Computed properties of Na2MnSnTe4 (Cm)

The starting structure is that of NaVS2 (R3m), with V replaced by equal parts of Mn and Sn and S replaced by Te in one ordered arrangement.

We optimised the atoms and lattice with plane-wave PBE in GPAW, keeping the symmetry. For comparison we relaxed it with the machine-learned potential MACE-MPA-0.

Computing times, on virtual CPUs of a shared server
Method | k-points | One run
PBE (GPAW) | 8×5×8 | 5.5 min on 8 CPUs
MACE-MPA-0 | n/a | under 1 s on 1 CPU
One run is the wall time to compute the 8-atom cell from scratch, at fixed geometry with those k-points, plus any analysis of its bands, orbitals and charges, which differs between methods.

The density of states is a broadened average over interpolated bands, and can be 20% or more from the value at the Fermi level itself. The formation energy's elemental references include antiferromagnetic fcc Mn. The spins were started parallel, and another order may lie lower. The k-mesh alone can make changes of about 3% in the density of states, so its trend here is hardly resolved.

Monoclinic, Cm (No. 8), with a = 15.625 Å, b = 4.205 Å, c = 7.287 Å, β = 97.8°
Na 2a (0.2452, 0, 0.089), 2a (0.7502, 0, 0.589)
Mn 2a (0.9982, 0, 0.997)
Sn 2a (0.4966, 0, 0.497)
Te 2a (0.8890, 0, 0.269), 2a (0.5988, 0, 0.176), 2a (0.3960, 0, 0.821), 2a (0.1061, 0, 0.722)

Property | PBE | MACE-MPA-0
Formation energy (eV/atom) | −0.442 | −0.503
Spin moment per atom (μB) | 0.44 | n/a
Volume per atom (Å³) | 29.65 | 30.26
Bulk modulus (GPa) | n/a | 26
Density of states at E_F (states/eV per atom) | 0.44 | n/a

It has no band gap in PBE, and the states at the Fermi level are mainly Te p and Mn d.

At 0 K, MACE-MPA-0 finds no imaginary vibration in a supercell of 16 atoms.